Relaxed structures: WHfO4

Films of WHfO4 were cut with (010) or (100) faces. Each has the bulk's composition, and bare surfaces. Indices refer to the conventional cell of the ordered crystal (Pmmm). On the tetragonal axes of the simpler crystal in which Hf and W aren't told apart, (010) is of the type {110} and (100) is of the type {001}. The in-plane lattice was held at the bulk's, and all atoms relaxed.

The (010) surface of WHfO4 (Pmmm), 10.3 Å film, relaxed in PBEsol (Quantum ESPRESSO):
18
Lattice="6.8571 0 0 0 3.0277 0 0 0 22.5595" pbc="T T F"
O 3.429 0 6.461
O 1.25 1.514 7.559
O 5.608 1.514 7.559
Hf 3.429 1.514 7.658
W 0 0 8.002
O 3.429 0 9.213
O 0 0 9.861
Hf 3.429 0 11.28
W 0 1.514 11.28
O 1.997 1.514 11.28
O 4.86 1.514 11.28
O 0 0 12.699
O 3.429 0 13.346
W 0 0 14.557
Hf 3.429 1.514 14.901
O 1.25 1.514 15
O 5.608 1.514 15
O 3.429 0 16.098

The (100) surface of WHfO4 (Pmmm), 7.6 Å film, relaxed in PBEsol (Quantum ESPRESSO):
30
Lattice="6.8395 0 0 0 6.8571 0 0 0 19.0495" pbc="T T F"
O 1.959 3.429 6.334
O 4.88 3.429 6.334
Hf 0 3.429 6.579
O 1.531 0 6.903
O 5.309 0 6.903
W 3.42 0 6.956
Hf 3.42 3.429 7.748
O 0 2.02 7.945
O 0 4.837 7.945
O 3.42 1.487 8.147
O 3.42 5.37 8.147
W 0 0 8.208
O 1.516 0 9.525
W 3.42 0 9.525
O 5.324 0 9.525
Hf 0 3.429 9.525
O 2.043 3.429 9.525
O 4.796 3.429 9.525
W 0 0 10.841
O 3.42 1.487 10.902
O 3.42 5.37 10.902
O 0 2.02 11.105
O 0 4.837 11.105
Hf 3.42 3.429 11.301
O 1.531 0 12.147
W 3.42 0 12.094
O 5.309 0 12.147
Hf 0 3.429 12.471
O 1.959 3.429 12.715
O 4.88 3.429 12.715
